Relaxed structures: SrAl4

One point defect at a time was put into SrAl4: Al vacancy (4-fold site); Sr vacancy. The perfect cell has 25 atoms. Its lattice was held, and the atoms relaxed.

SrAl4 (I4/mmm), relaxed in PBE (Quantum ESPRESSO):
{"group": "I4/mmm", "cell": {"a": 4.45, "c": 11.254}, "sites": [["Al", "4d", 0, 0.5, 0.25], ["Al", "4e", 0, 0, 0.3839], ["Sr", "2a", 0, 0, 0]]}

A neutral Al vacancy (4-fold site) in SrAl4 (I4/mmm), 25-atom cell, relaxed in PBE (Quantum ESPRESSO):
{"group": "I-4", "cell": {"a": 9.951, "c": 11.254}, "sites": [["Al", "2a", 0, 0, 0], ["Al", "4f", 0, 0.5, 0.1323], ["Al", "8g", 0.0894, 0.8199, 0.6218], ["Al", "8g", 0.0972, 0.8025, 0.859], ["Al", "8g", 0.1032, 0.2976, 0.9975], ["Al", "8g", 0.1042, 0.3035, 0.5017], ["Sr", "2d", 0, 0.5, 0.75], ["Sr", "8g", 0.1038, 0.7954, 0.2501]]}

A neutral Sr vacancy in SrAl4 (I4/mmm), 25-atom cell, relaxed in PBE (Quantum ESPRESSO):
{"group": "I4/m", "cell": {"a": 9.951, "c": 11.254}, "sites": [["Al", "4d", 0, 0.5, 0.25], ["Al", "4e", 0, 0, 0.3851], ["Al", "16i", 0.098, 0.2946, 0.1149], ["Al", "16i", 0.1003, 0.7989, 0.2518], ["Sr", "8h", 0.0987, 0.3011, 0.5]]}
